Relaxed structures: Sc

Biaxial strain was applied to pure Sc in the (0001) plane. Positive strain is tensile. The atoms and the rest of the lattice relaxed, so that the only stress is the imposed one.

Sc (R-3m), -1% biaxial strain in the (0001) plane, relaxed in PBEsol (VASP):
{"group": "R-3m", "cell": {"a": 3.223, "c": 23.251}, "sites": [["Sc", "3a", 0, 0, 0], ["Sc", "6c", 0, 0, 0.2216]]}

Sc (R-3m), +1% biaxial strain in the (0001) plane, relaxed in PBEsol (VASP):
{"group": "R-3m", "cell": {"a": 3.288, "c": 22.995}, "sites": [["Sc", "3a", 0, 0, 0], ["Sc", "6c", 0, 0, 0.2215]]}

Sc (R-3m), +2% biaxial strain in the (0001) plane, relaxed in PBEsol (VASP):
{"group": "R-3m", "cell": {"a": 3.321, "c": 22.859}, "sites": [["Sc", "3a", 0, 0, 0], ["Sc", "6c", 0, 0, 0.2215]]}

Sc (R-3m), +2% biaxial strain in the (0001) plane, other dimensions held, relaxed in PBEsol (VASP):
{"group": "R-3m", "cell": {"a": 3.321, "c": 23.121}, "sites": [["Sc", "3a", 0, 0, 0], ["Sc", "6c", 0, 0, 0.2214]]}
